Relaxed structures: GeAs

Sheets with different numbers of layers were taken from layered GeAs, stacked as in the bulk. Each sheet stands free in vacuum, and its atoms and in-plane lattice relaxed.

GeAs (C2/m), relaxed in r2SCAN+D3(BJ) (VASP):
{"group": "C2/m", "cell": {"a": 15.812, "b": 3.79, "c": 9.564, "beta": 102.35}, "sites": [["As", "4i", 0.0337, 0, 0.8306], ["As", "4i", 0.1558, 0.5, 0.1839], ["As", "4i", 0.1578, 0.5, 0.5426], ["Ge", "4i", 0.0682, 0, 0.5896], ["Ge", "4i", 0.1285, 0.5, 0.9221], ["Ge", "4i", 0.2436, 0.5, 0.7873]]}

GeAs (C2/m), relaxed in LDA (SIESTA):
{"group": "C2/m", "cell": {"a": 15.105, "b": 3.844, "c": 9.379, "beta": 98.8}, "sites": [["As", "4i", 0.0285, 0, 0.836], ["As", "4i", 0.1467, 0.5, 0.1939], ["As", "4i", 0.1646, 0.5, 0.5367], ["Ge", "4i", 0.0695, 0, 0.5878], ["Ge", "4i", 0.1255, 0.5, 0.9268], ["Ge", "4i", 0.2486, 0.5, 0.784]]}

A sheet of GeAs (C2/m), 1 layer, relaxed in r2SCAN+D3(BJ) (VASP):
12
Lattice="11.0551 -0.0033 0 -0.6395 3.7086 0 0 0 18.076" pbc="T T F"
As 8.257 1.424 6.529
As 4.57 2.697 7.192
As 0.9 0.155 7.258
Ge 6.916 3.102 7.701
Ge 10.232 1.764 7.923
Ge 4.497 0.775 8.72
Ge 2.183 0.376 9.356
Ge 6.864 3.093 10.153
Ge 10.18 1.755 10.375
As 5.78 0.997 10.818
As 1.471 2.163 10.884
As 8.839 3.433 11.547

A sheet of GeAs (C2/m), 1 layer, relaxed in rev-vdW-DF2 (VASP):
12
Lattice="11.1618 -0.0055 0 -0.6464 3.7487 0 0 0 18.076" pbc="T T F"
As 8.332 1.437 6.49
As 0.913 0.157 7.232
As 4.61 2.725 7.166
Ge 6.981 3.134 7.689
Ge 10.327 1.781 7.91
Ge 4.542 0.783 8.718
Ge 2.203 0.38 9.358
Ge 6.933 3.126 10.166
Ge 10.279 1.772 10.387
As 5.832 1.006 10.844
As 1.488 2.187 10.911
As 8.928 3.47 11.586

A sheet of GeAs (C2/m), 1 layer, relaxed in LDA (SIESTA):
12
Lattice="11.0535 -0.007 0 -0.6406 3.7154 0 0 0 18.076" pbc="T T F"
As 8.251 1.423 6.507
As 0.908 0.157 7.243
As 4.557 2.699 7.176
Ge 6.912 3.105 7.7
Ge 10.226 1.763 7.921
Ge 4.498 0.776 8.72
Ge 2.181 0.376 9.356
Ge 6.866 3.097 10.155
Ge 10.18 1.755 10.376
As 5.771 0.995 10.833
As 1.481 2.168 10.9
As 8.841 3.437 11.57

A sheet of GeAs (C2/m), 2 layers, relaxed in r2SCAN+D3(BJ) (VASP):
24
Lattice="11.1102 -0.0016 0 -0.6421 3.7239 0 0 0 24.567" pbc="T T F"
As 8.297 1.431 6.388
As 4.599 2.71 7.048
As 0.899 0.155 7.104
Ge 6.95 3.116 7.552
Ge 10.285 1.773 7.769
Ge 4.519 0.779 8.571
Ge 2.196 0.379 9.197
Ge 6.912 3.109 10.001
Ge 10.227 1.763 10.218
As 5.834 1.006 10.657
As 1.464 2.17 10.716
As 8.893 3.451 11.387
As 3.893 2.589 13.18
As 0.853 0.147 13.851
As 7.594 1.309 13.91
Ge 3.201 0.552 14.349
Ge 5.874 2.93 14.566
Ge 0.122 1.938 15.37
Ge 8.908 1.536 15.996
Ge 3.143 0.542 16.798
Ge 5.835 2.923 17.015
As 1.419 2.162 17.463
As 8.187 3.329 17.519
As 5.13 0.885 18.179

A sheet of GeAs (C2/m), 2 layers, relaxed in rev-vdW-DF2 (VASP):
24
Lattice="11.2475 -0.006 0 -0.6515 3.7784 0 0 0 24.567" pbc="T T F"
As 8.386 1.446 6.46
As 4.637 2.745 7.121
As 0.892 0.154 7.193
Ge 7.018 3.155 7.638
Ge 10.393 1.792 7.872
Ge 4.56 0.786 8.668
Ge 2.21 0.381 9.309
Ge 6.993 3.151 10.112
Ge 10.34 1.783 10.348
As 5.898 1.017 10.779
As 1.474 2.2 10.851
As 8.993 3.496 11.542
As 3.948 2.626 13.025
As 0.871 0.15 13.716
As 7.695 1.327 13.788
Ge 3.253 0.561 14.219
Ge 5.948 2.971 14.455
Ge 0.136 1.969 15.258
Ge 9.032 1.557 15.899
Ge 3.199 0.552 16.695
Ge 5.923 2.967 16.929
As 1.453 2.196 17.374
As 8.304 3.377 17.446
As 5.207 0.898 18.107

A sheet of GeAs (C2/m), 2 layers, relaxed in LDA (SIESTA):
24
Lattice="11.1588 -0.0091 0 -0.6474 3.7547 0 0 0 24.567" pbc="T T F"
As 8.303 1.432 6.589
As 4.586 2.724 7.235
As 0.871 0.15 7.309
Ge 6.949 3.131 7.759
Ge 10.296 1.775 7.986
Ge 4.509 0.777 8.768
Ge 2.179 0.376 9.409
Ge 6.929 3.128 10.211
Ge 10.242 1.766 10.44
As 5.836 1.006 10.865
As 1.451 2.183 10.94
As 8.914 3.47 11.634
As 3.923 2.61 12.933
As 0.875 0.151 13.627
As 7.649 1.319 13.702
Ge 3.243 0.559 14.127
Ge 5.908 2.952 14.356
Ge 0.147 1.958 15.158
Ge 8.976 1.548 15.799
Ge 3.189 0.55 16.581
Ge 5.889 2.949 16.808
As 1.455 2.184 17.258
As 8.252 3.356 17.332
As 5.181 0.893 17.978
